Computed properties of MoPt3Pd3 (P63/m)

The starting structure is a calculated one from the Open Quantum Materials Database.

Method
Structure relaxed by r2SCAN in our DFT code. Also run on that structure: the hybrid HSE06 (our DFT code). Relaxed separately: PBEsol (our DFT code) and the machine-learned potential PET-OMAD-S.

Computing times, on virtual CPUs of a shared AMD EPYC server
Method | k-points | One run
r2SCAN (our DFT code) | 5×5×7 | 67 s on 1 CPU
r2SCAN (VASP) | 5×5×7 | not given
PBEsol (our DFT code) | 5×5×7 | 41 s on 1 CPU
r2SCAN+rVV10 (our DFT code) | 5×5×7 | 44 s on 1 CPU
HSE06 (our DFT code) | 5×5×7 | 56 s on 12 CPUs
PET-OMAD-S | n/a | under 1 s on 1 CPU
One run is the wall time to compute the 14-atom cell from scratch, at fixed geometry with those k-points, plus any analysis of its bands, orbitals and charges, which differs between methods.

HSE06 tends to make a metal's bands too wide and its moments too large, so a GGA is often nearer to measurement. The density of states is a broadened average over interpolated bands, and can be 20% or more from the value at the Fermi level itself.

Structure
Hexagonal, P63/m (No. 176), with a = 7.348 Å, c = 4.504 Å
Mo 2c (1/3, 2/3, 1/4)
Pd 6h (0.0561, 0.2436, 1/4)
Pt 6h (0.6174, 0.0956, 1/4)

Properties
Formation energy (eV/atom): r2SCAN gives −0.205, PBEsol gives −0.209, PET-OMAD-S gives −0.211
Volume per atom (Å³): r2SCAN gives 15.04, PBEsol gives 14.75, PET-OMAD-S gives 14.71
Bulk modulus (GPa): PBEsol gives 257, PET-OMAD-S gives 246
Density of states within 0.4 eV of E_F (states/eV per atom): r2SCAN gives 0.83, HSE06 gives 0.53, PBEsol gives 0.91
Shear modulus (GPa): PBEsol gives 87, PET-OMAD-S gives 75
Debye temperature from elasticity (K): PBEsol gives 317, PET-OMAD-S gives 295
Highest phonon at Γ (cm⁻¹): PBEsol gives 226, PET-OMAD-S gives 224

It has no band gap in r2SCAN, and the states at the Fermi level are mainly Pd d and Pt d. It has none in HSE06 either. The force field EAM disagrees on the shear modulus, giving 49 GPa.

Stability
At 0 K, PBEsol finds no imaginary vibration at the zone centre.